Relaxed structures: Ca6MgGa

One point defect at a time was put into Ca6MgGa: Mg vacancy; Ca interstitial. The perfect cell has 32 atoms. Its lattice was held, and the atoms relaxed.

Ca6MgGa (I4/mmm), relaxed in r2SCAN:
{"group": "I4/mmm", "cell": {"a": 5.414, "c": 19.047}, "sites": [["Ca", "4e", 0, 0, 0.2482], ["Ca", "8g", 0, 0.5, 0.0973], ["Ga", "2b", 0, 0, 0.5], ["Mg", "2a", 0, 0, 0]]}

Ca6MgGa (I4/mmm), relaxed in PBEsol:
{"group": "I4/mmm", "cell": {"a": 5.351, "c": 18.625}, "sites": [["Ca", "4e", 0, 0, 0.2488], ["Ca", "8g", 0, 0.5, 0.0985], ["Ga", "2b", 0, 0, 0.5], ["Mg", "2a", 0, 0, 0]]}

A neutral Mg vacancy in Ca6MgGa (I4/mmm), 32-atom cell, relaxed in r2SCAN:
{"group": "C2/m", "cell": {"a": 15.314, "b": 15.314, "c": 10.264, "beta": 111.9}, "sites": [["Ca", "4i", 0.1248, 0, 0.5067], ["Ca", "4i", 0.1258, 0.5, 0.4971], ["Ca", "8j", 0.0745, 0.1219, 0.814], ["Ca", "8j", 0.076, 0.3746, 0.8033], ["Ca", "8j", 0.126, 0.2482, 0.5045], ["Ca", "8j", 0.1699, 0.1219, 0.1908], ["Ca", "8j", 0.1733, 0.3743, 0.1936], ["Ga", "4g", 0, 0.2524, 0], ["Ga", "4i", 0.247, 0.5, 0.9993], ["Mg", "2b", 0, 0.5, 0], ["Mg", "4e", 0.25, 0.25, 0]]}

A neutral Mg vacancy in Ca6MgGa (I4/mmm), 32-atom cell, relaxed in PBEsol:
{"group": "C2/m", "cell": {"a": 15.136, "b": 15.136, "c": 10.052, "beta": 112.11}, "sites": [["Ca", "4i", 0.1252, 0, 0.5077], ["Ca", "4i", 0.126, 0.5, 0.4982], ["Ca", "8j", 0.0736, 0.1216, 0.8118], ["Ca", "8j", 0.0755, 0.3746, 0.8012], ["Ca", "8j", 0.1259, 0.2483, 0.5038], ["Ca", "8j", 0.17, 0.1216, 0.1924], ["Ca", "8j", 0.1738, 0.3742, 0.1962], ["Ga", "4g", 0, 0.2532, 0], ["Ga", "4i", 0.2465, 0.5, 0.0006], ["Mg", "2b", 0, 0.5, 0], ["Mg", "4e", 0.25, 0.25, 0]]}
